Computed properties of TiVMo6 (P4/mmm)

The starting structure is a calculated one from the Open Quantum Materials Database.

How was it computed?
The geometry is from r2SCAN (500 eV cutoff) under symmetry constraints. Values from PBEsol follow a separate relaxation.

Computing times, on virtual CPUs of a shared Intel Xeon server
Method | k-points | One run
r2SCAN | 9×9×6 | 82 s on 1 CPU
PBEsol | 9×9×6 | 66 s on 1 CPU
r2SCAN+SOC | 9×9×6 | 1.8 min on 2 CPUs
HSE06 | 7×7×5 | 81 s on 4 CPUs
HISS+SOC | 7×7×5 | 4.9 min on 16 CPUs
One run is the wall time to compute the 8-atom cell from scratch, at fixed geometry with those k-points, plus any analysis of its bands, orbitals and charges, which differs between methods.

The resistivity is only the part that phonons cause in a perfect, ordered crystal, by the Boltzmann equation with harmonic phonons and no thermal expansion. In tests, half of 74 compounds measured 1.1 to 2 times r2SCAN's value, or 1.2 to 2.1 times PBEsol's, in part from their defects. A quarter measured more, carbides often several times as much, and a few about a third less than was computed. The mean over directions is the inverse of the mean conductivity, and is near a polycrystal's value.

Where are the atoms?
The crystal is tetragonal (P4/mmm). Its primitive cell in JSON:
{"lattice_angstrom": [[4.4193, 0.0, 0.0], [0.0, 4.4193, 0.0], [0.0, 0.0, 6.2591]], "species": ["Ti", "V", "Mo", "Mo", "Mo", "Mo", "Mo", "Mo"], "fractional": [[0.0, 0.0, 0.0], [0.5, 0.5, 0.5], [0.0, 0.0, 0.5], [0.5, 0.5, 0.0], [0.0, 0.5, 0.2537], [0.0, 0.5, 0.7463], [0.5, 0.0, 0.2537], [0.5, 0.0, 0.7463]]}

What does the calculation predict?
Method | Formation energy (eV/atom) | Volume per atom (Å³) | Resistivity from phonons at 300 K (mean over directions), in μΩ cm | Bulk modulus (GPa)
r2SCAN | −0.112 | 15.28 | 6.05 | n/a
PBEsol | −0.118 | 14.96 | 5.69 | 249

It has no band gap in r2SCAN. It has none in HSE06 or HISS+SOC either. The machine-learned potential PET-MAD-S 1.6 disagrees on the bulk modulus, giving 177 GPa.

What is known of its stability?
At 0 K, r2SCAN finds no imaginary vibration in a supercell of 144 atoms.